Relaxed structures: Hf4CN

In Hf4CN, every C atom was replaced by B or O. Each began in the structure of Hf4CN, and the atoms and the lattice relaxed within its symmetry.

Hf4BN (Cmmm), relaxed in PBEsol:
{"group": "Cmmm", "cell": {"a": 7.578, "b": 7.634, "c": 3.366}, "sites": [["B", "2a", 0, 0, 0], ["Hf", "4h", 0.2086, 0, 0.5], ["Hf", "4i", 0, 0.3011, 0], ["N", "2c", 0, 0.5, 0.5]]}

Hf4ON (Cmmm), unstable to distortion according to a learned potential, relaxed in PBEsol:
{"group": "Cmmm", "cell": {"a": 7.477, "b": 7.505, "c": 3.225}, "sites": [["Hf", "4h", 0.2115, 0, 0.5], ["Hf", "4i", 0, 0.2952, 0], ["N", "2c", 0, 0.5, 0.5], ["O", "2a", 0, 0, 0]]}

Hf4ON (Cmmm), held on the lattice of Hf4CN, relaxed in r2SCAN:
{"group": "Cmmm", "cell": {"a": 7.578, "b": 7.591, "c": 3.299}, "sites": [["Hf", "4g", 0.2044, 0.5, 0], ["Hf", "4j", 0, 0.2129, 0.5], ["N", "2c", 0, 0.5, 0.5], ["O", "2a", 0, 0, 0]]}

Hf4ON (Cmmm), held on the lattice of Hf4CN, relaxed in PBEsol:
{"group": "Cmmm", "cell": {"a": 7.532, "b": 7.549, "c": 3.276}, "sites": [["Hf", "4g", 0.2043, 0.5, 0], ["Hf", "4j", 0, 0.2123, 0.5], ["N", "2c", 0, 0.5, 0.5], ["O", "2a", 0, 0, 0]]}
